Relaxed structures: CaCdPF

In CaCdPF, every Ca atom was replaced by Sr or Pb. Each began in the structure of CaCdPF, and the atoms and the lattice relaxed within its symmetry.

CaCdPF (P4/nmm), relaxed in rVV10 (our DFT code):
{"group": "P4/nmm", "origin": 2, "cell": {"a": 4.141, "c": 8.774}, "sites": [["Ca", "2c", 0.25, 0.25, 0.8642], ["Cd", "2b", 0.25, 0.75, 0.5], ["F", "2a", 0.25, 0.75, 0], ["P", "2c", 0.25, 0.25, 0.2989]]}

CaCdPF (P4/nmm), relaxed in LDA (GPAW):
{"group": "P4/nmm", "origin": 2, "cell": {"a": 4.023, "c": 8.474}, "sites": [["Ca", "2c", 0.25, 0.25, 0.8621], ["Cd", "2b", 0.25, 0.75, 0.5], ["F", "2a", 0.25, 0.75, 0], ["P", "2c", 0.25, 0.25, 0.2989]]}

CaCdPF (P4/nmm), relaxed in r2SCAN+rVV10+SOC (our DFT code):
{"group": "P4/nmm", "origin": 2, "cell": {"a": 4.087, "c": 8.686}, "sites": [["Ca", "2c", 0.25, 0.25, 0.8635], ["Cd", "2b", 0.25, 0.75, 0.5], ["F", "2a", 0.25, 0.75, 0], ["P", "2c", 0.25, 0.25, 0.3018]]}

CaCdPF (P4/nmm), relaxed in optB88-vdW (SIESTA):
{"group": "P4/nmm", "origin": 2, "cell": {"a": 4.131, "c": 8.721}, "sites": [["Ca", "2c", 0.25, 0.25, 0.8616], ["Cd", "2b", 0.25, 0.75, 0.5], ["F", "2a", 0.25, 0.75, 0], ["P", "2c", 0.25, 0.25, 0.2972]]}

SrCdPF (P4/nmm), relaxed in rVV10 (our DFT code):
{"group": "P4/nmm", "origin": 2, "cell": {"a": 4.254, "c": 9.093}, "sites": [["Cd", "2b", 0.25, 0.75, 0.5], ["F", "2a", 0.25, 0.75, 0], ["P", "2c", 0.25, 0.25, 0.3112], ["Sr", "2c", 0.25, 0.25, 0.8533]]}

SrCdPF (P4/nmm), relaxed in LDA (GPAW):
{"group": "P4/nmm", "origin": 2, "cell": {"a": 4.13, "c": 8.804}, "sites": [["Cd", "2b", 0.25, 0.75, 0.5], ["F", "2a", 0.25, 0.75, 0], ["P", "2c", 0.25, 0.25, 0.3122], ["Sr", "2c", 0.25, 0.25, 0.8512]]}

PbCdPF (P4/nmm), relaxed in LDA (GPAW):
{"group": "P4/nmm", "origin": 2, "cell": {"a": 4.103, "c": 8.922}, "sites": [["Cd", "2b", 0.25, 0.75, 0.5], ["F", "2a", 0.25, 0.75, 0], ["P", "2c", 0.25, 0.25, 0.3107], ["Pb", "2c", 0.25, 0.25, 0.8399]]}

PbCdPF (P4/nmm), relaxed in r2SCAN+rVV10+SOC (our DFT code):
{"group": "P4/nmm", "origin": 2, "cell": {"a": 4.177, "c": 9.092}, "sites": [["Cd", "2b", 0.25, 0.75, 0.5], ["F", "2a", 0.25, 0.75, 0], ["P", "2c", 0.25, 0.25, 0.3133], ["Pb", "2c", 0.25, 0.25, 0.8421]]}

PbCdPF (P4/nmm), relaxed in optB88-vdW (SIESTA):
{"group": "P4/nmm", "origin": 2, "cell": {"a": 4.239, "c": 9.243}, "sites": [["Cd", "2b", 0.25, 0.75, 0.5], ["F", "2a", 0.25, 0.75, 0], ["P", "2c", 0.25, 0.25, 0.3115], ["Pb", "2c", 0.25, 0.25, 0.8413]]}

PbCdPF (P4/nmm), held on the lattice of CaCdPF, relaxed in rVV10 (our DFT code):
{"group": "P4/nmm", "origin": 2, "cell": {"a": 4.14, "c": 8.773}, "sites": [["Cd", "2b", 0.25, 0.75, 0.5], ["F", "2a", 0.25, 0.75, 0], ["P", "2c", 0.25, 0.25, 0.3038], ["Pb", "2c", 0.25, 0.25, 0.8376]]}

PbCdPF (P4/nmm), held on the lattice of CaCdPF, relaxed in LDA (GPAW):
{"group": "P4/nmm", "origin": 2, "cell": {"a": 4.023, "c": 8.473}, "sites": [["Cd", "2b", 0.25, 0.75, 0.5], ["F", "2a", 0.25, 0.75, 0], ["P", "2c", 0.25, 0.25, 0.3023], ["Pb", "2c", 0.25, 0.25, 0.8354]]}
